Magnetic moments of Rb3Ni2F7 (I4/mmm)

The starting structure is that of K3Zn2F7 (I4/mmm), with Zn replaced by Ni, and K replaced by Rb.

Method
VASP relaxed the atoms and the lattice in PBE+U, with PBE PAW potentials (F, Ni_pv, Rb_sv), a 520 eV cutoff, Gaussian smearing of 0.05 eV, U = 6.2 eV on Ni d and 4×4×4 k-points along the computed cell's own vectors. r2SCAN was run once at that geometry, with no U, from the same starting spins. The spins are collinear and spin–orbit coupling is left out, so no moment has an orbital part. An atom's moment is the part within a sphere round it, so the atoms' moments needn't add up to the cell's. In a test, such moments on V to Ni lay typically 0.2 to 0.4 μB from measured ordered moments. In a test, a search of spin orders like the one below ended with antiparallel spins for three in four known antiferromagnets, and with parallel ones for seven in eight ferromagnets.

Computing times, on virtual CPUs of a shared server
Method | k-points | Work | Runs | Total CPU time
PBE+U (VASP) | 4×4×4 | 1 cell of 24 atoms, relaxed | 8 | 6 h
r2SCAN (VASP) | 4×4×4 | 1 cell of 24 atoms, fixed geometry | 1 | 2.2 h
A total includes any relaxation, mostly from another method's geometry, and further runs for band edges, spin states, other properties or references, whose cells and meshes can differ.

The PBE+U formation energy is against the pure elements, each relaxed by the same method but with no U on Ni. It includes the fitted corrections of Wang et al. (2021) that the Materials Project uses: −0.462 eV for each F and −2.541 eV for each Ni. In a test on known compounds, such values lay typically 0.05 eV per atom from measured enthalpies, and over 0.18 in one case of ten. It doesn't show whether the crystal is stable against other compounds.

Structure
The crystal is tetragonal (I4/mmm). Its 24-atom cell in extended XYZ format, in Å:
24
Lattice="4.1392 4.1392 0 -4.1392 4.1392 0 -2.0696 2.0696 11.0704" pbc="T T T"
F 0 0 0
F -4.139 6.209 9.001
F -2.07 8.278 9.001
F 2.07 4.139 2.069
F 0 2.07 2.069
F 0 4.139 4.092
F -2.07 6.209 6.978
F 0 4.139 0
F 0 6.209 9.001
F -2.07 4.139 9.001
F -2.07 4.139 2.069
F 0 6.209 2.069
F -4.139 4.139 4.092
F -2.07 2.07 6.978
Ni 0 4.139 2.069
Ni -2.07 6.209 9.001
Ni -4.139 4.139 2.069
Ni -2.07 2.07 9.001
Rb 0 4.139 6.97
Rb -2.07 6.209 4.1
Rb 2.07 2.07 0
Rb -4.139 4.139 6.97
Rb -2.07 2.07 4.1
Rb -2.07 2.07 0

Spin moments in μB, in the same order of atoms:
PBE+U: 0.00 0.00 0.00 0.00 0.00 0.02 −0.02 0.00 0.00 0.00 0.00 0.00 −0.02 0.02 1.83 −1.83 −1.83 1.83 0.00 0.00 0.00 0.00 0.00 0.00
r2SCAN: 0.00 0.00 0.00 0.00 0.00 0.04 −0.04 0.00 0.00 0.00 0.00 0.00 −0.04 0.04 1.74 −1.74 −1.74 1.74 0.00 0.00 0.00 0.00 0.00 0.00

Results
Net spin moment of the 24-atom cell: PBE+U gives 0.00 μB, r2SCAN gives 0.00 μB
Formation energy: PBE+U gives −2.697 eV/atom
Volume: PBE+U gives 15.81 Å³ per atom

In PBE+U the state given has antiparallel spins that cancel, and a gap at the computed k-points. Its spins started with sizes of 3 μB on Ni. The cell was doubled to hold this order. The crystal was first relaxed from a start with parallel spins, and two other patterns of signs were then tried at that geometry. The lower lay 33 meV per atom of Ni below the first state, so it was relaxed in its turn and is the one given. The first had parallel spins, with a net moment of 8.00 μB for this cell. An order that wasn't tried may lie lower. The relaxation kept the symmetry of the atoms and their starting spins. Any distortions of under 0.02 Å were then averaged out.